Crystal record: IrNi5CuAu (Immm)

This crystal was modelled from IrNi5Cu2 (Immm) by replacing 50% of the Cu by Au in an ordered pattern.

We optimised the atoms and lattice with plane-wave PBEsol in VASP, keeping the symmetry. We then ran r2SCAN (VASP) on the result. For comparison we relaxed it with the machine-learned potential MACE-MPA-0.

Computing times, on virtual CPUs of a shared Intel Xeon server
Method | k-points | One run
PBEsol (VASP) | 10×10×10 | 3.8 min on 8 CPUs
r2SCAN (VASP) | 10×10×10 | 17 min on 16 CPUs
MACE-MPA-0 | n/a | under 1 s on 1 CPU
One run is the wall time to compute the 8-atom cell from scratch, at fixed geometry with those k-points, plus any analysis of its bands, orbitals and charges, which differs between methods.

The density of states is a broadened average over interpolated bands, and can be 20% or more from the value at the Fermi level itself. The spins were started parallel, and another order may lie lower.

The crystal is orthorhombic (Immm). Its primitive cell in POSCAR format:
IrNi5CuAu
1.0
-2.5525 2.6223 3.5481
2.5525 -2.6223 3.5481
2.5525 2.6223 -3.5481
Ni Au Cu Ir
5 1 1 1
Direct
0 0 0
0.5 0.5 0.5
0 0 0.5
0.5 0 0
0 0.5 0
0.5 0.5 0
0.5 0 0.5
0 0.5 0.5

At 0 K, MACE-MPA-0 finds no imaginary vibration in a supercell of 64 atoms. In PBEsol it is unstable against its elements.

Formation energy (eV/atom): PBEsol gives 0.088, MACE-MPA-0 gives 0.096
Spin moment per atom (μB): PBEsol gives 0.17, r2SCAN gives 0.50
Volume per atom (Å³): PBEsol gives 11.87, MACE-MPA-0 gives 12.45
Bulk modulus (GPa): MACE-MPA-0 gives 200
Density of states at E_F (states/eV per atom): PBEsol gives 1.48, r2SCAN gives 0.90

It has no band gap in PBEsol, and the states at the Fermi level are mainly Ni d. With 13×13×13 k-points in place of 10×10×10, PBEsol gives a spin moment per atom of 0.22 μB.